Relaxed structures: Ge3Si3C2

Films of Ge3Si3C2 with (11-20) faces were cut to different thicknesses. Each has the bulk's composition, and bare surfaces. The in-plane lattice was held at the bulk's, and all atoms relaxed.

Ge3Si3C2 (P3m1), relaxed in PBEsol (GPAW):
{"group": "P3m1", "cell": {"a": 3.355, "c": 12.445}, "sites": [["C", "1a", 0, 0, 0.3999], ["C", "1a", 0, 0, 0.9042], ["Ge", "1a", 0, 0, 0.0685], ["Ge", "1a", 0, 0, 0.5632], ["Ge", "1c", "2/3", "1/3", 0.6722], ["Si", "1b", "1/3", "2/3", 0.1702], ["Si", "1b", "1/3", "2/3", 0.3577], ["Si", "1c", "2/3", "1/3", 0.8639]]}

The (11-20) surface of Ge3Si3C2 (P3m1), 5.0 Å film, relaxed in PBEsol (GPAW):
24
Lattice="12.4453 0 0 0 5.8106 0 0 0 16.3514" pbc="T T F"
Si 10.301 0.629 5.932
Ge 4.068 5.245 5.856
Ge 11.583 2.647 6.517
Ge 5.433 3.172 6.507
C 1.041 2.87 6.779
C 7.332 2.936 6.768
Si 8.206 1.304 6.965
Si 1.928 4.503 6.974
C 7.388 0.014 8.176
Ge 11.524 0.334 8.176
Si 1.677 1.787 8.176
Ge 4.137 1.781 8.176
Si 7.986 4.005 8.176
Si 10.378 3.989 8.176
Ge 5.385 5.419 8.176
C 1.082 5.786 8.176
Si 8.206 1.304 9.387
Si 1.928 4.503 9.377
C 1.041 2.87 9.572
C 7.332 2.936 9.584
Ge 11.583 2.647 9.834
Ge 5.433 3.172 9.844
Si 10.301 0.629 10.419
Ge 4.068 5.245 10.495

The (11-20) surface of Ge3Si3C2 (P3m1), 6.7 Å film, relaxed in PBEsol (GPAW):
32
Lattice="12.4453 0 0 0 5.8106 0 0 0 18.0271" pbc="T T F"
Si 10.316 0.72 5.796
Ge 4.08 5.213 5.765
Ge 11.561 2.647 6.54
Ge 5.452 3.211 6.464
C 1.047 2.91 6.815
C 7.351 2.893 6.824
Si 8.224 1.308 7.004
Si 1.928 4.489 7.017
Ge 11.528 0.24 7.974
Ge 4.136 1.805 7.995
Ge 5.384 5.482 8.034
Si 10.377 3.968 8.121
C 7.418 0.035 8.159
Si 1.662 1.835 8.191
Si 7.98 3.965 8.2
C 1.119 5.765 8.157
Si 7.98 1.059 9.827
Si 1.662 4.74 9.836
Si 10.377 1.062 9.906
C 1.119 2.86 9.87
C 7.418 2.941 9.868
Ge 5.384 2.576 9.993
Ge 4.136 4.71 10.032
Ge 11.528 3.145 10.053
Si 1.928 1.584 11.01
Si 8.224 4.213 11.023
C 1.047 0.004 11.212
C 7.351 5.798 11.203
Ge 11.561 5.552 11.487
Ge 5.452 0.306 11.563
Si 10.316 3.625 12.231
Ge 4.08 2.307 12.262

The (11-20) surface of Ge3Si3C2 (P3m1), 8.4 Å film, relaxed in PBEsol (GPAW):
40
Lattice="12.4453 0 0 0 5.8106 0 0 0 19.7029" pbc="T T F"
Si 10.319 0.604 5.838
Ge 4.038 5.325 5.789
Ge 5.536 3.22 6.313
Ge 11.62 2.62 6.405
C 1.063 2.932 6.817
C 7.389 2.868 6.833
Si 8.299 1.305 7.099
Si 1.962 4.504 7.078
Ge 4.132 1.831 7.833
Si 10.364 3.951 7.948
Ge 11.521 0.242 8
Ge 5.397 5.5 7.975
C 7.411 0 8.249
Si 1.669 1.869 8.212
Si 7.976 3.929 8.235
C 1.105 5.801 8.247
Si 7.895 1.028 9.851
Si 10.308 1.088 9.851
Ge 5.353 2.669 9.851
C 1.149 2.823 9.851
C 7.391 2.971 9.851
Ge 11.55 3.106 9.851
Ge 4.066 4.741 9.851
Si 1.592 4.781 9.851
C 7.411 0 11.454
Si 1.669 1.869 11.491
Si 7.976 3.929 11.468
C 1.105 5.801 11.455
Ge 11.521 0.242 11.703
Ge 5.397 5.5 11.728
Si 10.364 3.951 11.755
Ge 4.132 1.831 11.87
Si 8.299 1.305 12.603
Si 1.962 4.504 12.625
C 1.063 2.932 12.886
C 7.389 2.868 12.87
Ge 11.62 2.62 13.298
Ge 5.536 3.22 13.389
Si 10.319 0.604 13.865
Ge 4.038 5.325 13.914
